HfZrMoPd (P4mm)

This crystal was modelled from HfZrMoRh (P4mm) by replacing Rh by Pd.

How was it computed?
r2SCAN: meta-GGA DFT (our DFT code), gave the structure
HSE06: hybrid DFT (our DFT code), relaxed for itself

Computing times, on virtual CPUs of a shared AMD EPYC server
Method | k-points | One run
r2SCAN (our DFT code) | 12×12×6 | 81 s on 1 CPU
TPSS (VASP) | 12×12×6 | not given
HSE06 (our DFT code) | 10×10×5 | 83 s on 4 CPUs
One run is the wall time to compute the 4-atom cell from scratch, at fixed geometry with those k-points, plus any analysis of its bands, orbitals and charges, which differs between methods.

The plasma energy is the unscreened one, from the bands' slopes on the Fermi surface, which was sampled on a fine grid of its own, and not on the k-mesh. It is not the plasmon's energy, which is shifted by transitions between bands. Among metals that have been measured, Drude fits to optical data mostly come within 10% of such values for simple and noble metals. They are up to about 40% lower for transition metals and their compounds, and lower still for strongly correlated ones. The mean over directions is a root mean square. Spin-orbit coupling can matter with Hf: in tests on metals with 5d elements, it lowered the plasma energy by 5% typically and 17% at most. The resistivity is only the part that phonons cause in a perfect, ordered crystal, by the Boltzmann equation with harmonic phonons and no thermal expansion. In tests, half of 74 compounds measured 1.1 to 2 times r2SCAN's value, or 1.2 to 2.1 times PBEsol's, in part from their defects. A quarter measured more, carbides often several times as much, and a few about a third less than was computed. Spin-orbit coupling is left out, and can matter with Hf: in tests with Ta, W, Re, Ir and Pt, leaving it out put the resistivity 4 to 36% low. The mean over directions is the inverse of the mean conductivity, and is near a polycrystal's value. HSE06 tends to make a metal's bands too wide and its moments too large, so a GGA is often nearer to measurement.

What does the calculation predict?
Property | Method and value
Formation energy (eV/atom) | r2SCAN gives −0.436, HSE06 gives −0.473
Volume per atom (Å³) | r2SCAN gives 18.29, HSE06 gives 18.32
Resistivity from phonons at 300 K (mean over directions), in μΩ cm | r2SCAN gives 20.1
Drude plasma energy (mean over directions), in eV | r2SCAN gives 4.51

It has no band gap in r2SCAN. It has none in HSE06 either.

What is known of its stability?
At 0 K, r2SCAN finds no imaginary vibration in a supercell of 128 atoms, though the machine-learned potential SevenNet-0 finds a vibration that is very soft or unstable.

Where are the atoms?
The crystal is tetragonal (P4mm). Its primitive cell in POSCAR format:
HfZrMoPd
1.0
3.3363 0 0
0 3.3363 0
0 0 6.5724
Zr Mo Pd Hf
1 1 1 1
Direct
0 0 0.4898
0.5 0.5 0.2479
0.5 0.5 0.7536
0 0 0.0084